Relaxed structures: WCl3Br

One point defect at a time was put into WCl3Br: Cl-on-Br antisite; Br interstitial. The perfect cell has 30 atoms. Its lattice was held, and the atoms relaxed.

WCl3Br (Immm), relaxed in r2SCAN+D3(BJ) (VASP):
{"group": "Immm", "cell": {"a": 6.606, "b": 8.002, "c": 9.234}, "sites": [["Br", "4i", 0, 0, 0.1905], ["Cl", "4j", 0, 0.5, 0.2866], ["Cl", "8n", 0.2352, 0.2152, 0.5], ["W", "4e", 0.1982, 0.5, 0.5]]}

WCl3Br (Immm), relaxed in rev-vdW-DF2 (VASP):
{"group": "Immm", "cell": {"a": 6.616, "b": 8.011, "c": 9.149}, "sites": [["Br", "4i", 0, 0, 0.193], ["Cl", "4j", 0, 0.5, 0.284], ["Cl", "8n", 0.2352, 0.2142, 0.5], ["W", "4e", 0.1996, 0.5, 0.5]]}

A neutral Cl-on-Br antisite in WCl3Br (Immm), 30-atom cell, relaxed in r2SCAN+D3(BJ) (VASP):
{"group": "Imm2", "cell": {"a": 8.002, "b": 19.818, "c": 9.234}, "sites": [["Br", "2a", 0, 0, 0.806], ["Br", "4d", 0, 0.3325, 0.8115], ["Br", "4d", 0, 0.3329, 0.1913], ["Cl", "2a", 0, 0, 0.1728], ["Cl", "2b", 0, 0.5, 0.2138], ["Cl", "2b", 0, 0.5, 0.7875], ["Cl", "4d", 0, 0.1644, 0.2139], ["Cl", "4d", 0, 0.166, 0.7878], ["Cl", "8e", 0.2152, 0.0784, 0.4984], ["Cl", "8e", 0.2153, 0.4129, 0.5015], ["Cl", "8e", 0.2154, 0.256, 0.5021], ["W", "4d", 0, 0.099, 0.9989], ["W", "4d", 0, 0.2315, 0.0017], ["W", "4d", 0, 0.4338, 0.0008]]}

A neutral Cl-on-Br antisite in WCl3Br (Immm), 30-atom cell, relaxed in rev-vdW-DF2 (VASP):
{"group": "Imm2", "cell": {"a": 8.011, "b": 19.849, "c": 9.149}, "sites": [["Br", "2a", 0, 0, 0.8033], ["Br", "4d", 0, 0.3325, 0.8091], ["Br", "4d", 0, 0.3329, 0.1939], ["Cl", "2a", 0, 0, 0.175], ["Cl", "2b", 0, 0.5, 0.2164], ["Cl", "2b", 0, 0.5, 0.785], ["Cl", "4d", 0, 0.1644, 0.2165], ["Cl", "4d", 0, 0.166, 0.7854], ["Cl", "8e", 0.2142, 0.0784, 0.4981], ["Cl", "8e", 0.2143, 0.413, 0.5016], ["Cl", "8e", 0.2144, 0.2561, 0.5022], ["W", "4d", 0, 0.0985, 0.9989], ["W", "4d", 0, 0.232, 0.0018], ["W", "4d", 0, 0.4333, 0.0009]]}

A neutral Br interstitial in WCl3Br (Immm), 30-atom cell, spin-polarized, relaxed in r2SCAN+D3(BJ) (VASP):
31
Lattice="0 -8.0023 0 0 0 9.234 -9.909 4.0012 4.617" pbc="T T T"
Cl -3.212 -0.159 1.959
Br -3.339 -3.539 2.863
Cl -1.409 -5.855 3.136
Cl -4.774 -6.032 4.572
W -7.839 -4.025 4.62
W -1.29 -4.019 4.6
W -5.239 -3.778 4.616
Cl -1.438 -1.679 4.641
Cl -5.216 -1.475 4.638
Cl -7.862 1.672 4.628
Cl -8.274 -1.776 4.683
Cl -1.496 -5.974 5.905
Br -9.81 3.752 6.349
Br -3.332 -3.594 6.356
Cl -6.545 -3.934 6.595
Cl -3.222 -0.185 7.268
Cl -9.698 0.476 7.325
Br -6.482 0.071 7.474
Cl -1.623 -5.936 9.183
Cl -4.638 -5.789 9.241
Cl -1.714 -2.484 9.238
Cl -4.884 -2.342 9.226
Cl -8.338 -2.095 9.192
W -1.899 -0.18 9.229
W -4.505 -0.072 9.233
W -8.424 0.18 9.25
Cl -8.075 2.453 9.274
Br -6.468 0.03 11
Br -9.732 0.374 11.325
Cl -6.561 -3.88 11.877
Br -9.794 3.777 12.117

A neutral Br interstitial in WCl3Br (Immm), 30-atom cell, spin-polarized, relaxed in rev-vdW-DF2 (VASP):
31
Lattice="0 -8.0112 0 0 0 9.1495 -9.9244 4.0056 4.5747" pbc="T T T"
Cl -3.223 -0.166 1.96
Br -3.34 -3.534 2.811
Cl -1.418 -5.855 3.097
Cl -4.77 -6.037 4.534
W -7.875 -4.036 4.578
W -1.261 -3.986 4.558
W -5.215 -3.774 4.572
Cl -8.29 -1.776 4.637
Cl -1.443 -1.637 4.593
Cl -5.227 -1.466 4.595
Cl -7.861 1.665 4.586
Cl -1.495 -5.969 5.869
Br -3.329 -3.586 6.321
Br -9.823 3.751 6.317
Cl -6.55 -3.937 6.548
Cl -3.229 -0.193 7.185
Cl -9.715 0.474 7.213
Br -6.497 0.065 7.382
Cl -1.626 -5.95 9.104
Cl -4.892 -2.355 9.141
Cl -8.342 -2.125 9.107
W -1.886 -0.192 9.146
W -4.537 -0.076 9.149
Cl -4.645 -5.793 9.157
Cl -1.721 -2.505 9.162
W -8.463 0.169 9.161
Cl -8.106 2.46 9.185
Br -6.486 0.026 10.919
Br -9.748 0.379 11.262
Cl -6.569 -3.888 11.754
Br -9.811 3.77 11.983
